Relaxed structures: Ga5AsSb4

A uniaxial stress strained Ga5AsSb4 along [100]. Positive strain is tensile. Indices refer to the conventional cell of the ordered crystal (Imm2). On the cubic axes of the simpler crystal in which As and Sb aren't told apart, [100] is of the type <110>. The atoms and the rest of the lattice relaxed, so that the only stress is the imposed one.

Ga5AsSb4 (Imm2), -1.5% uniaxial strain along [100], relaxed in PBE (GPAW):
{"group": "Imm2", "cell": {"a": 4.28, "b": 21.665, "c": 6.138}, "sites": [["As", "2a", 0, 0, 0.7512], ["Ga", "2b", 0, 0.5, 0.0231], ["Ga", "4d", 0, 0.0936, 0.9931], ["Ga", "4d", 0, 0.2996, 0.993], ["Sb", "4d", 0, 0.1971, 0.75], ["Sb", "4d", 0, 0.4027, 0.7518]]}

Ga5AsSb4 (Imm2), -0.75% uniaxial strain along [100], relaxed in PBE (GPAW):
{"group": "Imm2", "cell": {"a": 4.313, "b": 21.66, "c": 6.119}, "sites": [["As", "2a", 0, 0, 0.2493], ["Ga", "2b", 0, 0.5, 0.9765], ["Ga", "4d", 0, 0.0936, 0.0064], ["Ga", "4d", 0, 0.2996, 0.0064], ["Sb", "4d", 0, 0.1971, 0.2505], ["Sb", "4d", 0, 0.4027, 0.2488]]}

Ga5AsSb4 (Imm2), +0.75% uniaxial strain along [100], relaxed in PBE (GPAW):
{"group": "Imm2", "cell": {"a": 4.378, "b": 21.652, "c": 6.077}, "sites": [["As", "2a", 0, 0, 0.2505], ["Ga", "2b", 0, 0.5, 0.9757], ["Ga", "4d", 0, 0.0935, 0.0054], ["Ga", "4d", 0, 0.2996, 0.005], ["Sb", "4d", 0, 0.1971, 0.2516], ["Sb", "4d", 0, 0.4026, 0.25]]}

Ga5AsSb4 (Imm2), +1.5% uniaxial strain along [100], relaxed in PBE (GPAW):
{"group": "Imm2", "cell": {"a": 4.41, "b": 21.649, "c": 6.057}, "sites": [["As", "2a", 0, 0, 0.749], ["Ga", "2b", 0, 0.5, 0.0247], ["Ga", "4d", 0, 0.0935, 0.9951], ["Ga", "4d", 0, 0.2996, 0.9957], ["Sb", "4d", 0, 0.1971, 0.7478], ["Sb", "4d", 0, 0.4026, 0.7495]]}

Ga5AsSb4 (Imm2), +1.5% uniaxial strain along [100], other dimensions held, relaxed in PBE (GPAW):
{"group": "Imm2", "cell": {"a": 4.41, "b": 21.656, "c": 6.1}, "sites": [["As", "2a", 0, 0, 0.7493], ["Ga", "2b", 0, 0.5, 0.0246], ["Ga", "4d", 0, 0.0935, 0.9951], ["Ga", "4d", 0, 0.2996, 0.9957], ["Sb", "4d", 0, 0.1972, 0.7478], ["Sb", "4d", 0, 0.4026, 0.7495]]}
